Relaxed structures: VCo4Ga3

The outermost plane of Co on both faces of a (100) film of VCo4Ga3 was replaced by Cu, Ru or Ir. The film has 32 atoms in its cell. They relaxed, at the in-plane lattice that an earlier step gave it.

A (100) film of VCo4Ga3, about 8 Å thick ({110} on the underlying cubic axes), spin-polarized, relaxed in PBEsol:
32
Lattice="11.3714 0 0 0 4.0187 0 0 0 19.0276" pbc="T T F"
Ga 2.932 2.009 6.233
Ga 8.44 2.009 6.233
Ga 0 2.009 6.358
Co 1.468 0 6.613
Co 9.903 0 6.613
V 5.686 2.009 6.609
Co 4.261 0 6.688
Co 7.111 0 6.688
V 0 0 8.35
Co 1.415 2.009 8.466
Co 4.3 2.009 8.512
Co 7.072 2.009 8.512
Co 9.956 2.009 8.466
Ga 2.825 0 8.551
Ga 5.686 0 8.613
Ga 8.547 0 8.551
Ga 0 2.009 10.415
Co 1.386 0 10.516
Co 9.985 0 10.516
Ga 2.861 2.009 10.477
Ga 8.51 2.009 10.477
Co 4.27 0 10.561
Co 7.101 0 10.561
V 5.686 2.009 10.677
Co 1.425 2.009 12.34
Co 9.947 2.009 12.34
V 0 0 12.418
Co 4.218 2.009 12.414
Co 7.154 2.009 12.414
Ga 5.686 0 12.67
Ga 2.754 0 12.795
Ga 8.617 0 12.795

A (100) film of VCo4Ga3, about 8 Å thick ({110} on the underlying cubic axes), with Cu for the outermost Co, spin-polarized, relaxed in PBEsol:
32
Lattice="11.3714 0 0 0 4.0187 0 0 0 19.5613" pbc="T T F"
Ga 2.933 2.009 6.548
Ga 8.439 2.009 6.548
Cu 1.444 0 6.615
Cu 4.31 0 6.613
Cu 7.062 0 6.613
Cu 9.928 0 6.615
Ga 0 2.009 6.757
V 5.686 2.009 6.914
Ga 2.818 0 8.726
Ga 8.553 0 8.726
V 0 0 8.766
Ga 5.686 0 8.806
Co 1.432 2.009 8.771
Co 4.316 2.009 8.801
Co 7.055 2.009 8.801
Co 9.939 2.009 8.771
Co 1.37 0 10.76
Co 4.254 0 10.79
Co 7.118 0 10.79
Co 10.002 0 10.76
Ga 0 2.009 10.755
Ga 2.867 2.009 10.836
V 5.686 2.009 10.796
Ga 8.504 2.009 10.836
V 0 0 12.648
Ga 5.686 0 12.804
Cu 1.376 2.009 12.948
Cu 4.242 2.009 12.946
Cu 7.13 2.009 12.946
Cu 9.996 2.009 12.948
Ga 2.753 0 13.013
Ga 8.618 0 13.013

A (100) film of VCo4Ga3, about 8 Å thick ({110} on the underlying cubic axes), with Ru for the outermost Co, relaxed in PBEsol:
32
Lattice="11.3714 0 0 0 4.0187 0 0 0 19.5613" pbc="T T F"
Ga 2.93 2.009 6.275
Ga 8.441 2.009 6.275
Ga 0 2.009 6.405
Ru 1.461 0 6.742
Ru 9.911 0 6.742
V 5.686 2.009 6.796
Ru 4.258 0 6.865
Ru 7.114 0 6.865
V 0 0 8.618
Co 1.41 2.009 8.673
Co 9.961 2.009 8.673
Co 4.299 2.009 8.765
Co 7.072 2.009 8.765
Ga 2.812 0 8.853
Ga 8.56 0 8.853
Ga 5.686 0 8.954
Ga 0 2.009 10.607
Ga 2.874 2.009 10.708
Ga 8.497 2.009 10.708
Co 1.386 0 10.796
Co 9.985 0 10.796
Co 4.276 0 10.888
Co 7.096 0 10.888
V 5.686 2.009 10.943
Ru 1.428 2.009 12.696
Ru 9.944 2.009 12.696
V 0 0 12.765
Ru 4.225 2.009 12.819
Ru 7.146 2.009 12.819
Ga 5.686 0 13.156
Ga 2.755 0 13.286
Ga 8.616 0 13.286

A (100) film of VCo4Ga3, about 8 Å thick ({110} on the underlying cubic axes), with Ir for the outermost Co, relaxed in PBEsol:
32
Lattice="11.3714 0 0 0 4.0187 0 0 0 19.5613" pbc="T T F"
Ga 2.911 2.009 6.136
Ga 8.461 2.009 6.136
Ga 0 2.009 6.388
Ir 1.478 0 6.717
Ir 9.894 0 6.717
Ir 4.227 0 6.822
Ir 7.145 0 6.822
V 5.686 2.009 6.781
V 0 0 8.692
Co 1.385 2.009 8.713
Co 4.301 2.009 8.749
Co 7.07 2.009 8.749
Co 9.986 2.009 8.713
Ga 2.811 0 8.854
Ga 5.686 0 8.903
Ga 8.561 0 8.854
Ga 0 2.009 10.659
Ga 2.875 2.009 10.708
Ga 8.497 2.009 10.708
Co 1.385 0 10.813
Co 4.301 0 10.848
Co 7.071 0 10.848
Co 9.987 0 10.813
V 5.686 2.009 10.87
Ir 1.459 2.009 12.739
Ir 9.913 2.009 12.739
V 0 0 12.78
Ir 4.208 2.009 12.844
Ir 7.163 2.009 12.844
Ga 5.686 0 13.174
Ga 2.775 0 13.425
Ga 8.596 0 13.425
